Monoclinic Ta2GeSi3 from first principles

Ta2GeSi3 was modelled from Ti2GeSi3 (C2; itself made from TiSi2 by substitution) by replacing Ti by Ta.

Method
The geometry is from PBEsol (VASP, 500 eV cutoff) under symmetry constraints. Values from the machine-learned potential SevenNet-0 follow a separate relaxation.

Computing times, on virtual CPUs of a shared server
Method | k-points | One run
PBEsol (VASP) | 9×9×8 | 3.6 min on 1 CPU
r2SCAN (VASP) | 9×9×8 | 5.8 min on 2 CPUs
SevenNet-0 | n/a | under 1 s on 1 CPU
One run is the wall time to compute the 6-atom cell from scratch, at fixed geometry with those k-points, plus any analysis of its bands, orbitals and charges, which differs between methods.

The density of states is a broadened average over interpolated bands, and can be 20% or more from the value at the Fermi level itself.

Structure
data_Ta2GeSi3
_symmetry_space_group_name_H-M 'C2'
_symmetry_Int_Tables_number 5
_cell_length_a 4.81
_cell_length_b 8.488
_cell_length_c 4.965
_cell_angle_alpha 90
_cell_angle_beta 118.96
_cell_angle_gamma 90
loop_
_atom_site_label
_atom_site_fract_x
_atom_site_fract_y
_atom_site_fract_z
Si1 0 0.846 0
Si2 0 0.1515 0
Si3 0 0.5967 0.5
Ta1 0 0.5022 0
Ta2 0 0.249 0.5
Ge1 0 0.9047 0.5

Stability
At 0 K, SevenNet-0 finds no imaginary vibration in a supercell of 48 atoms.

Properties
Property | PBEsol | SevenNet-0
Formation energy (eV/atom) | −0.454 | −0.403
Volume per atom (Å³) | 14.78 | 15.27
Bulk modulus (GPa) | n/a | 161
Density of states at E_F (states/eV per atom) | 0.33 | n/a

It has no band gap in PBEsol, and the states at the Fermi level are mainly Ta d.